Relaxed structures: Al2AsSb

Shear strain was applied to Al2AsSb between [0001] and [1-100]. The strain is the decrease of the right angle between them, in hundredths of a radian. Indices refer to the conventional cell of the ordered crystal (R3m). Only the atoms relaxed in the strained cells.

Al2AsSb (R3m), +1.2% shear strain between [0001] and [1-100], relaxed in PBEsol (VASP):
{"group": "Cm", "cell": {"a": 7.255, "b": 4.188, "c": 7.244, "beta": 108.81}, "sites": [["Al", "2a", 0.0055, 0.5, 0.517], ["Al", "2a", 0.494, 0.5, 0.9841], ["As", "2a", 0.1255, 0.5, 0.8766], ["Sb", "2a", 0.125, 0, 0.3724]]}

Al2AsSb (R3m), +2.4% shear strain between [0001] and [1-100], relaxed in PBEsol (VASP):
{"group": "Cm", "cell": {"a": 7.255, "b": 4.188, "c": 7.217, "beta": 108.2}, "sites": [["Al", "2a", 0.0053, 0.5, 0.517], ["Al", "2a", 0.4933, 0.5, 0.9841], ["As", "2a", 0.1254, 0.5, 0.8765], ["Sb", "2a", 0.1259, 0, 0.3723]]}

Al2AsSb (R3m), +3.6% shear strain between [0001] and [1-100], relaxed in PBEsol (VASP):
{"group": "Cm", "cell": {"a": 7.256, "b": 4.188, "c": 7.19, "beta": 107.58}, "sites": [["Al", "2a", 0.0051, 0.5, 0.517], ["Al", "2a", 0.4927, 0.5, 0.9842], ["As", "2a", 0.1253, 0.5, 0.8765], ["Sb", "2a", 0.1269, 0, 0.3723]]}
